Crystal record: Nd2CdCo4Ge4 (Cmcm)

The starting structure is that of Ba2MgIr4Ge4 (Cmcm), with Ba replaced by Nd, Ir replaced by Co, and Mg replaced by Cd.

Method
VASP relaxed the atoms and the lattice in PBE, with PBE PAW potentials (Co, Ge_d, Cd, Nd_3), a 520 eV cutoff, Gaussian smearing of 0.1 eV and 5×5×3 k-points along the computed cell's own vectors. The spins are collinear and spin–orbit coupling is left out, so no moment has an orbital part. An atom's moment is the part within a sphere round it, so the atoms' moments needn't add up to the cell's.

Computing times, on virtual CPUs of a shared Intel Xeon server
Method | k-points | Work | Runs | Total CPU time
PBE (VASP) | 5×5×3 | 1 cell of 22 atoms, relaxed | 5 | 6.9 h
A total includes any relaxation, mostly from another method's geometry, and further runs for band edges, spin states, other properties or references, whose cells and meshes can differ.

The 4f electrons of Nd are frozen in the core, as in Nd³⁺, so no computed moment includes theirs. By Hund's rules the free ion has 3.27 μB, from spin and orbit together, and a crystal's field can lower that. The PBE formation energy is against the pure elements, each relaxed by the same method, and has no fitted corrections. In a test on known compounds, such values lay typically 0.05 eV per atom from measured enthalpies, and over 0.18 in one case of ten. It doesn't show whether the crystal is stable against other compounds.

Structure
The crystal is orthorhombic, Cmcm (No. 63), with a = 10.265 Å, b = 6.899 Å, c = 10.906 Å. These and the sites are of the conventional cell, and the computed one has 22 atoms.

Element | Site | Position | Spin moment in PBE, without the 4f electrons of Nd (μB)
Co | 8g | 0.1244, 0.3886, 1/4 | 0.00
Co | 8f | 0, 0.6736, 0.1329 | 0.00
Ge | 8g | 0.3079, 0.2119, 1/4 | 0.00
Ge | 8f | 0, 0.3321, 0.0734 | 0.00
Cd | 4c | 0, 0.0241, 1/4 | 0.00
Nd | 8e | 0.2078, 0, 0 | 0.00

Results
Net spin moment of the 22-atom cell, without the 4f electrons of Nd: PBE gives 0.00 μB
Formation energy: PBE gives −0.488 eV/atom
Volume: PBE gives 17.55 Å³ per atom

In PBE the state given has no atom with a moment of 0.1 μB or more, and no gap or one of under 0.1 eV. Its spins started with sizes of 2.5 μB on Co. The crystal was first relaxed from a start with parallel spins, and two other patterns of signs were then tried at that geometry. Both ended with much the same moments as the first. An order that wasn't tried may lie lower. The relaxation kept the symmetry of the atoms and their starting spins. Any distortions of under 0.02 Å were then averaged out.